Zn4BiSe2Cl (I4/mmm)

Zn4BiSe2Cl was built from Ca4AsSe2Cl (I4/mmm) by replacing As by Bi, then replacing Ca by Zn.

Method
The geometry is from r2SCAN (VASP, 450 eV cutoff) under symmetry constraints. Values from PBEsol (VASP), the machine-learned potential MACE-MPA-0 and SCAN+rVV10 (VASP) follow a separate relaxation.

Computing times, on virtual CPUs of a shared AMD EPYC server
Method | k-points | One run
r2SCAN (VASP) | 8×8×8 | 3.1 min on 12 CPUs
PBEsol (VASP) | 8×8×8 | 2.3 min on 2 CPUs
rSCAN (VASP) | 8×8×8 | 7.6 min on 4 CPUs
SCAN+rVV10 (VASP) | 8×8×8 | 5.9 min on 16 CPUs
HSE06 (VASP) | 5×5×5 | 66 min on 16 CPUs
MACE-MPA-0 | n/a | under 1 s on 1 CPU
One run is the wall time to compute the 8-atom cell from scratch, at fixed geometry with those k-points, plus any analysis of its bands, orbitals and charges, which differs between methods.

A machine-learned potential finds that this structure, once disturbed, distorts and gains at least 185 meV per atom. SCAN+rVV10 is the meta-GGA SCAN with nonlocal correlation for dispersion forces. The density of states is a broadened average over interpolated bands, and can be 20% or more from the value at the Fermi level itself.

Structure
The crystal is tetragonal (I4/mmm). Its primitive cell in POSCAR format:
Zn4BiSe2Cl
1.0
-2.7438 2.7438 5.4348
2.7438 -2.7438 5.4348
2.7438 2.7438 -5.4348
Cl Zn Bi Se
1 4 1 2
Direct
0.5 0.5 0
0.5 0 0.5
0 0.5 0.5
0.2545 0.2545 0
0.7455 0.7455 0
0 0 0
0.75 0.25 0.5
0.25 0.75 0.5

Properties
Method | Formation energy (eV/atom) | Volume per atom (Å³) | Bulk modulus (GPa) | Density of states at E_F (states/eV per atom)
r2SCAN | −0.331 | 20.46 | n/a | 0.31
PBEsol | −0.246 | 19.93 | n/a | 0.34
MACE-MPA-0 | −0.297 | 21.14 | 55 | n/a
SCAN+rVV10 | −0.303 | 20.01 | n/a | 0.30

It has no band gap in r2SCAN.

Stability
At 0 K, MACE-MPA-0 finds it unstable, with imaginary vibration at the zone centre (down to 47i cm⁻¹).